Relaxed structures: Sn3Ge2

One point defect at a time was put into Sn3Ge2: Ge vacancy (site 2 of 4); Sn vacancy (site 2 of 6). The perfect cell has 30 atoms. Its lattice was held, and the atoms relaxed.

Sn3Ge2 (Cm), relaxed in PBEsol (Quantum ESPRESSO):
{"group": "Cm", "cell": {"a": 7.622, "b": 4.401, "c": 18.034, "beta": 98.1}, "sites": [["Ge", "2a", 0.0486, 0, 0.146], ["Ge", "2a", 0.298, 0, 0.8941], ["Ge", "2a", 0.354, 0.5, 0.5609], ["Ge", "2a", 0.3997, 0.5, 0.699], ["Sn", "2a", 0.0052, 0.5, 0.5145], ["Sn", "2a", 0.0977, 0, 0.294], ["Sn", "2a", 0.1468, 0.5, 0.9404], ["Sn", "2a", 0.1998, 0.5, 0.0995], ["Sn", "2a", 0.2483, 0, 0.7453], ["Sn", "2a", 0.4518, 0, 0.3563]]}

A neutral Ge vacancy (site 2 of 4) in Sn3Ge2 (Cm), 30-atom cell, relaxed in PBEsol (Quantum ESPRESSO):
29
Lattice="0 7.6221 0 6.6009 -3.811 0 -2.2003 -1.2703 -17.8539" pbc="T T T"
Sn 2.147 1.24 -16.761
Sn 4.374 -2.55 -16.743
Sn -0.021 5.063 -16.743
Ge 4.361 0.01 -15.893
Ge 2.19 3.772 -15.893
Ge -0.065 -0.038 -15.841
Sn 4.319 0.083 -13.204
Sn 2.231 3.699 -13.204
Sn -0.155 -0.089 -13.126
Ge 2.148 -1.335 -12.45
Ge -0.082 2.528 -12.45
Ge 4.289 2.477 -11.748
Ge 2.243 -1.306 -9.996
Ge -0.009 2.595 -9.996
Sn 2.461 1.421 -9.513
Sn 4.475 -2.857 -9.369
Sn -0.236 5.304 -9.369
Sn 2.285 1.319 -6.588
Sn 4.47 -2.506 -6.502
Sn 0.065 5.124 -6.502
Sn 0.073 0.042 -5.325
Sn 4.453 0.061 -5.331
Sn 2.279 3.826 -5.331
Ge 4.419 0.001 -2.66
Ge 2.21 3.826 -2.66
Ge 0.033 0.019 -2.644
Sn 2.224 -1.265 -1.774
Sn 4.41 2.546 -1.799
Sn 0.017 2.559 -1.774

A neutral Sn vacancy (site 2 of 6) in Sn3Ge2 (Cm), 30-atom cell, spin-polarized, relaxed in PBEsol (Quantum ESPRESSO):
29
Lattice="0 7.6221 0 6.6009 -3.811 0 -2.2003 -1.2703 -17.8539" pbc="T T T"
Sn 4.382 -2.521 -16.888
Sn 2.209 1.245 -16.888
Sn 0.018 5.092 -16.895
Ge -0.008 0.005 -16.013
Ge 4.412 0.007 -15.978
Ge 2.201 3.801 -16.013
Sn -0.003 0.007 -13.318
Sn 4.412 0.007 -13.276
Sn 2.205 3.805 -13.318
Ge 2.19 -1.276 -12.433
Ge 0.018 2.534 -12.408
Ge 4.403 2.56 -12.408
Ge 2.196 -1.273 -9.937
Ge 0.009 2.542 -9.91
Ge 4.406 2.548 -9.91
Sn 4.397 -2.508 -8.993
Sn 2.227 1.251 -8.993
Sn -0.015 5.073 -8.984
Sn 4.369 -1.93 -6.089
Sn 2.714 0.938 -6.089
Sn -0.494 4.796 -6.078
Sn -0.02 0.014 -5.378
Sn 2.203 3.786 -5.378
Ge 4.395 -0.003 -3.143
Ge -0.006 0.001 -2.695
Ge 2.198 3.805 -2.695
Sn 2.267 -1.232 -1.951
Sn 4.398 2.455 -1.942
Sn -0.076 2.582 -1.942
